LaMn12Fe (Fm-3c)

The starting structure is that of LaCoCu12 (Fm-3c), with Co replaced by Fe, and Cu replaced by Mn.

VASP relaxed the atoms and the lattice in PBE, with PBE PAW potentials (Mn_pv, Fe_pv, La), a 520 eV cutoff, Gaussian smearing of 0.1 eV and 4×4×4 k-points along the computed cell's own vectors. The spins are collinear and spin–orbit coupling is left out, so no moment has an orbital part. An atom's moment is the part within a sphere round it, so the atoms' moments needn't add up to the cell's.

Computing times, on virtual CPUs of a shared server
Method | k-points | Work | Runs | Total CPU time
PBE (VASP) | 4×4×4 | 1 cell of 28 atoms, relaxed | 3 | 4.3 h
A total includes any relaxation, mostly from another method's geometry, and further runs for band edges, spin states, other properties or references, whose cells and meshes can differ.

The PBE formation energy is against the pure elements, each relaxed by the same method, and has no fitted corrections. In a test on known compounds, such values lay typically 0.05 eV per atom from measured enthalpies, and over 0.18 in one case of ten.

Property | Method and value
Net spin moment of the 28-atom cell | PBE gives 0.00 μB
Formation energy | PBE gives 0.116 eV/atom
Volume | PBE gives 12.52 Å³ per atom

In PBE the state given has no atom with a moment of 0.1 μB or more, and no gap or one of under 0.1 eV. Its spins started with sizes of 4 μB on Mn and 3 μB on Fe. The crystal was relaxed from a start with parallel spins. No antiparallel start was tried, and one might keep its moments. The relaxation kept the symmetry of the atoms and their starting spins. Any distortions of under 0.02 Å were then averaged out.

As the formation energy is positive, the crystal is unstable against its elements in this method.

The crystal is cubic (Fm-3c). Its 28-atom cell in JSON:
{"lattice_angstrom": [[0.0, 5.597, 5.597], [5.597, 0.0, 5.597], [5.597, 5.597, 0.0]], "species": ["Mn", "Mn", "Mn", "Mn", "Mn", "Mn", "Mn", "Mn", "Mn", "Mn", "Mn", "Mn", "Mn", "Mn", "Mn", "Mn", "Mn", "Mn", "Mn", "Mn", "Mn", "Mn", "Mn", "Mn", "Fe", "Fe", "La", "La"], "fractional": [[0.2016, 0.4456, 0.7984], [0.4456, 0.2016, 0.5544], [0.5544, 0.7984, 0.4456], [0.2984, 0.0544, 0.9456], [0.0544, 0.2984, 0.7016], [0.7016, 0.0544, 0.2984], [0.2984, 0.9456, 0.7016], [0.0544, 0.9456, 0.2984], [0.7016, 0.2984, 0.9456], [0.4456, 0.5544, 0.7984], [0.7984, 0.4456, 0.5544], [0.5544, 0.2016, 0.7984], [0.5544, 0.4456, 0.2016], [0.7984, 0.2016, 0.4456], [0.2016, 0.5544, 0.4456], [0.2016, 0.7984, 0.5544], [0.4456, 0.7984, 0.2016], [0.9456, 0.2984, 0.0544], [0.9456, 0.7016, 0.2984], [0.2984, 0.7016, 0.0544], [0.9456, 0.0544, 0.7016], [0.7016, 0.9456, 0.0544], [0.0544, 0.7016, 0.9456], [0.7984, 0.5544, 0.2016], [0.5, 0.5, 0.5], [0.0, 0.0, 0.0], [0.25, 0.25, 0.25], [0.75, 0.75, 0.75]]}

Spin moments in μB, in the same order of atoms:
PBE: 0.00 0.00 0.00 0.00 0.00 0.00 0.00 0.00 0.00 0.00 0.00 0.00 0.00 0.00 0.00 0.00 0.00 0.00 0.00 0.00 0.00 0.00 0.00 0.00 0.00 0.00 0.00 0.00